Relaxed structures: YNbNiZn

In YNbNiZn, every Ni atom was replaced by Co, Pd or Pt. Each began in the structure of YNbNiZn, and the atoms and the lattice relaxed within its symmetry.

YNbPdZn (Pm), held on the lattice of YNbNiZn, relaxed in PBE (VASP):
{"group": "Pm", "cell": {"a": 3.34, "b": 4.242, "c": 5.285, "beta": 103.09}, "sites": [["Nb", "1b", 0.3462, 0.5, 0.1923], ["Pd", "1a", 0.9676, 0, 0.3476], ["Y", "1a", 0.6308, 0, 0.8175], ["Zn", "1b", 0.0554, 0.5, 0.6426]]}
